Relaxed structures: LiNbO3

In LiNbO3, one Nb atom in 8 was replaced by Ru, Re or Pb. All runs used one cell of 40 atoms, in which the atoms and the lattice relaxed.

Ru substituting for Nb in LiNbO3 (R3c), 1 in 8, spin-polarized, relaxed in r2SCAN:
{"group": "R3", "cell": {"a": 10.249, "c": 13.822}, "sites": [["Li", "3a", 0, 0, 0.5014], ["Li", "3a", 0, 0, 0.9995], ["Li", "9b", 0.0033, 0.5015, 0.4995], ["Li", "9b", 0.167, 0.3359, 0.3352], ["Nb", "3a", 0, 0, 0.2817], ["Nb", "9b", 0.0024, 0.5014, 0.283], ["Nb", "9b", 0.1661, 0.8325, 0.1157], ["O", "9b", 0.0211, 0.1716, 0.2184], ["O", "9b", 0.022, 0.8545, 0.7188], ["O", "9b", 0.0221, 0.3514, 0.7178], ["O", "9b", 0.0221, 0.6725, 0.2198], ["O", "9b", 0.1496, 0.6734, 0.719], ["O", "9b", 0.1508, 0.4778, 0.2188], ["O", "9b", 0.1612, 0.1455, 0.3858], ["O", "9b", 0.1631, 0.0201, 0.8826], ["Ru", "3a", 0, 0, 0.7886]]}

Ru substituting for Nb in LiNbO3 (R3c), 1 in 8, spin-polarized, relaxed in PBEsol:
{"group": "R3", "cell": {"a": 10.244, "c": 13.755}, "sites": [["Li", "3a", 0, 0, 0.0002], ["Li", "3a", 0, 0, 0.5019], ["Li", "9b", 0.0033, 0.501, 0.5005], ["Li", "9b", "1/6", 0.3357, 0.3357], ["Nb", "3a", 0, 0, 0.2825], ["Nb", "9b", 0.003, 0.5022, 0.2842], ["Nb", "9b", 0.166, 0.8323, 0.1166], ["O", "9b", 0.0218, 0.1718, 0.2181], ["O", "9b", 0.0226, 0.673, 0.2193], ["O", "9b", 0.0231, 0.3525, 0.7172], ["O", "9b", 0.0236, 0.8561, 0.7178], ["O", "9b", 0.1492, 0.6736, 0.7186], ["O", "9b", 0.15, 0.4767, 0.2184], ["O", "9b", 0.161, 0.1448, 0.3854], ["O", "9b", 0.1633, 0.0223, 0.8815], ["Ru", "3a", 0, 0, 0.7899]]}

Re substituting for Nb in LiNbO3 (R3c), 1 in 8, spin-polarized, relaxed in r2SCAN:
{"group": "R3", "cell": {"a": 10.252, "c": 13.844}, "sites": [["Li", "3a", 0, 0, 0.003], ["Li", "3a", 0, 0, 0.499], ["Li", "9b", 0.0022, 0.4998, 0.5013], ["Li", "9b", 0.1661, 0.3347, 0.3349], ["Nb", "3a", 0, 0, 0.2815], ["Nb", "9b", 0.0065, 0.5056, 0.2846], ["Nb", "9b", 0.1661, 0.8326, 0.1152], ["O", "9b", 0.021, 0.1715, 0.2183], ["O", "9b", 0.0218, 0.6732, 0.2189], ["O", "9b", 0.0221, 0.3517, 0.7175], ["O", "9b", 0.0227, 0.8554, 0.717], ["O", "9b", 0.1499, 0.4775, 0.218], ["O", "9b", 0.1499, 0.673, 0.7187], ["O", "9b", 0.1611, 0.1454, 0.3855], ["O", "9b", 0.162, 0.0218, 0.883], ["Re", "3a", 0, 0, 0.792]]}

Re substituting for Nb in LiNbO3 (R3c), 1 in 8, spin-polarized, relaxed in PBEsol:
{"group": "R3", "cell": {"a": 10.258, "c": 13.764}, "sites": [["Li", "3a", 0, 0, 0.0065], ["Li", "3a", 0, 0, 0.5009], ["Li", "9b", 0.0004, 0.4989, 0.502], ["Li", "9b", 0.165, 0.3341, 0.3345], ["Nb", "3a", 0, 0, 0.2823], ["Nb", "9b", 0.0062, 0.5058, 0.2862], ["Nb", "9b", 0.1663, 0.8317, 0.1165], ["O", "9b", 0.0218, 0.1715, 0.2179], ["O", "9b", 0.0222, 0.6736, 0.2188], ["O", "9b", 0.0238, 0.3538, 0.7164], ["O", "9b", 0.0249, 0.8582, 0.7166], ["O", "9b", 0.1488, 0.4756, 0.2176], ["O", "9b", 0.1493, 0.6731, 0.7184], ["O", "9b", 0.1606, 0.1449, 0.3852], ["O", "9b", 0.1633, 0.0248, 0.8803], ["Re", "3a", 0, 0, 0.7934]]}

Pb substituting for Nb in LiNbO3 (R3c), 1 in 8, spin-polarized, relaxed in r2SCAN:
{"group": "R3", "cell": {"a": 10.315, "c": 14.006}, "sites": [["Li", "3a", 0, 0, 0.0021], ["Li", "3a", 0, 0, 0.4974], ["Li", "9b", 0.0033, 0.5012, 0.0001], ["Li", "9b", 0.1681, 0.3369, 0.8328], ["Nb", "3a", 0, 0, 0.2814], ["Nb", "9b", 0.006, 0.5044, 0.2821], ["Nb", "9b", 0.1668, 0.3336, 0.1141], ["O", "9b", 0.0193, 0.6675, 0.2148], ["O", "9b", 0.0208, 0.3497, 0.7201], ["O", "9b", 0.0214, 0.8333, 0.7173], ["O", "9b", 0.0264, 0.1728, 0.2186], ["O", "9b", 0.1488, 0.67, 0.7186], ["O", "9b", 0.1527, 0.4792, 0.2194], ["O", "9b", 0.1614, 0.1422, 0.3842], ["O", "9b", 0.1653, 0.0101, 0.8922], ["Pb", "3a", 0, 0, 0.7909]]}

Pb substituting for Nb in LiNbO3 (R3c), 1 in 8, spin-polarized, relaxed in PBEsol:
{"group": "R3", "cell": {"a": 10.316, "c": 13.943}, "sites": [["Li", "3a", 0, 0, 0.002], ["Li", "3a", 0, 0, 0.4977], ["Li", "9b", 0.0035, 0.5016, 0.0006], ["Li", "9b", 0.1684, 0.8315, 0.8332], ["Nb", "3a", 0, 0, 0.2823], ["Nb", "9b", 0.0001, 0.5001, 0.7816], ["Nb", "9b", 0.0066, 0.5048, 0.283], ["O", "9b", 0.0205, 0.6679, 0.2141], ["O", "9b", 0.022, 0.8331, 0.7171], ["O", "9b", 0.022, 0.3502, 0.7196], ["O", "9b", 0.0276, 0.1731, 0.2182], ["O", "9b", 0.148, 0.6694, 0.7178], ["O", "9b", 0.1518, 0.4781, 0.2188], ["O", "9b", 0.1613, 0.1409, 0.3837], ["O", "9b", 0.1655, 0.0101, 0.8928], ["Pb", "3a", 0, 0, 0.7904]]}
